Cs2HfS3 (P21/m)

The starting structure is that of Tl2HfSe3 (P2_1/m), with Se replaced by S and Tl replaced by Cs.

Method
Structure relaxed by PBEsol in the program GPAW. Also run on that structure: the hybrid HSE06@PBE (GPAW). Relaxed separately: the machine-learned potential PET-MAD-S 1.6.

Computing times, on virtual CPUs of a shared server
Method | k-points | One run
PBEsol (GPAW) | 3×7×3 | 4.7 min on 2 CPUs
HSE06@PBE (GPAW) | 2×4×2 | 3 min on 6 CPUs
PET-MAD-S 1.6 | n/a | under 1 s on 1 CPU
One run is the wall time to compute the 12-atom cell from scratch, at fixed geometry with those k-points, plus any analysis of its bands, orbitals and charges, which differs between methods.

The formation energy's elemental references include the S8 molecule.

Structure
data_Cs2HfS3
_symmetry_space_group_name_H-M 'P21/m'
_symmetry_Int_Tables_number 11
_cell_length_a 8.265
_cell_length_b 3.856
_cell_length_c 10.813
_cell_angle_alpha 90
_cell_angle_beta 97.09
_cell_angle_gamma 90
loop_
_atom_site_label
_atom_site_fract_x
_atom_site_fract_y
_atom_site_fract_z
S1 0.155 0.75 0.2078
S2 0.5366 0.25 0.2274
S3 0.3271 0.25 0.4837
Cs1 0.0793 0.75 0.6454
Cs2 0.2499 0.25 0.9789
Hf1 0.4097 0.75 0.3399

Hf has 6 S at 2.39 to 2.71 Å.

Properties
Property | PBEsol | HSE06@PBE | PET-MAD-S 1.6
Band gap (eV) | 1.45 | 2.53 | n/a
Formation energy (eV/atom) | −1.479 | n/a | −1.703
Volume per atom (Å³) | 28.50 | n/a | 29.46
Bulk modulus (GPa) | 34 | n/a | 33
Harmonic-mean electron mass (m_e) | 0.705 | n/a | n/a
Shear modulus (GPa) | 20 | n/a | 11
Highest TO phonon at Γ (cm⁻¹) | 350 | n/a | 358

In PBEsol the gap is direct; the valence edge is mainly S p; the conduction edge is mainly Hf d.

Stability
At 0 K, PBEsol finds no imaginary vibration at the zone centre.